Relaxed structures: InAlO3

In InAlO3, every Al atom was replaced by Sc or Ga. Each began in the structure of InAlO3, and the atoms and the lattice relaxed within its symmetry.

InAlO3 (R-3c), unstable to distortion according to a learned potential, relaxed in r2SCAN:
{"group": "R-3c", "cell": {"a": 5.172, "c": 12.838}, "sites": [["Al", "6b", 0, 0, 0], ["In", "6a", 0, 0, 0.25], ["O", "18e", 0, 0.3995, 0.75]]}

InAlO3 (R-3c), unstable to distortion according to a learned potential, relaxed in r2SCAN+D3(BJ):
{"group": "R-3c", "cell": {"a": 5.159, "c": 12.782}, "sites": [["Al", "6b", 0, 0, 0], ["In", "6a", 0, 0, 0.25], ["O", "18e", 0, 0.3999, 0.25]]}

InScO3 (R-3c), unstable to distortion according to a learned potential, relaxed in r2SCAN:
{"group": "R-3c", "cell": {"a": 5.509, "c": 14.064}, "sites": [["In", "6a", 0, 0, 0.25], ["O", "18e", 0, 0.3703, 0.25], ["Sc", "6b", 0, 0, 0]]}

InScO3 (R-3c), unstable to distortion according to a learned potential, relaxed in r2SCAN+D3(BJ):
{"group": "R-3c", "cell": {"a": 5.498, "c": 13.982}, "sites": [["In", "6a", 0, 0, 0.25], ["O", "18e", 0, 0.3705, 0.75], ["Sc", "6b", 0, 0, 0]]}

InGaO3 (R-3c), unstable to distortion according to a learned potential, relaxed in r2SCAN:
{"group": "R-3c", "cell": {"a": 5.311, "c": 13.169}, "sites": [["Ga", "6b", 0, 0, 0], ["In", "6a", 0, 0, 0.25], ["O", "18e", 0, 0.3872, 0.25]]}

InGaO3 (R-3c), unstable to distortion according to a learned potential, relaxed in PBEsol:
{"group": "R-3c", "cell": {"a": 5.322, "c": 13.16}, "sites": [["Ga", "6b", 0, 0, 0], ["In", "6a", 0, 0, 0.25], ["O", "18e", 0, 0.3865, 0.75]]}

InGaO3 (R-3c), unstable to distortion according to a learned potential, relaxed in r2SCAN+D3(BJ):
{"group": "R-3c", "cell": {"a": 5.3, "c": 13.109}, "sites": [["Ga", "6b", 0, 0, 0], ["In", "6a", 0, 0, 0.25], ["O", "18e", 0, 0.3875, 0.25]]}

InGaO3 (R-3c), held on the lattice of InAlO3, relaxed in r2SCAN:
{"group": "R-3c", "cell": {"a": 5.172, "c": 12.838}, "sites": [["Ga", "6b", 0, 0, 0], ["In", "6a", 0, 0, 0.25], ["O", "18e", 0, 0.391, 0.25]]}

InGaO3 (R-3c), held on the lattice of InAlO3, relaxed in PBEsol:
{"group": "R-3c", "cell": {"a": 5.179, "c": 12.848}, "sites": [["Ga", "6b", 0, 0, 0], ["In", "6a", 0, 0, 0.25], ["O", "18e", 0, 0.3904, 0.25]]}

InGaO3 (R-3c), held on the lattice of InAlO3, relaxed in r2SCAN+D3(BJ):
{"group": "R-3c", "cell": {"a": 5.159, "c": 12.782}, "sites": [["Ga", "6b", 0, 0, 0], ["In", "6a", 0, 0, 0.25], ["O", "18e", 0, 0.3913, 0.75]]}
